Computed properties of Co2NCl (P-4m2)

This crystal was modelled from Cu2NCl (C2; itself made from CuO by substitution) by replacing Cu by Co.

How was it computed?
The geometry is from PBEsol (VASP, 520 eV cutoff) under symmetry constraints. Values from the machine-learned potential PET-OMat-S follow a separate relaxation.

Computing times, on virtual CPUs of a shared server
Method | k-points | One run
PBEsol (VASP) | 12×12×6 | 43 s on 1 CPU
PET-OMat-S | n/a | under 1 s on 1 CPU
One run is the wall time to compute the 4-atom cell from scratch, at fixed geometry with those k-points, plus any analysis of its bands, orbitals and charges, which differs between methods.

The properties listed below are for a state with no moment on Co.

What does the calculation predict?
Property | PBEsol | PET-OMat-S
Formation energy (eV/atom) | −0.015 | 0.006
Volume per atom (Å³) | 12.17 | 13.06
Bulk modulus (GPa) | n/a | 89

It has no band gap in PBEsol. In GPAW, PBEsol gives a formation energy of 0.027 eV/atom. Local-orbital PBEsol in the program SIESTA has no result, as its relaxation didn't settle in 14 steps.

What is known of its stability?
At 0 K, PET-OMat-S finds a vibration that is very soft or unstable.

Where are the atoms?
The crystal is tetragonal (P-4m2). Its primitive cell in fractional coordinates:
a, b, c = 2.945, 2.945, 5.613 Å; α, β, γ = 90°, 90°, 90°
N 0.5 0.5 0.5
Cl 0.5 0.5 0
Co 0.5 0 0.3228
Co 0 0.5 0.6772

Co has 2 Cl at 2.33 and 2 N at 1.78 Å.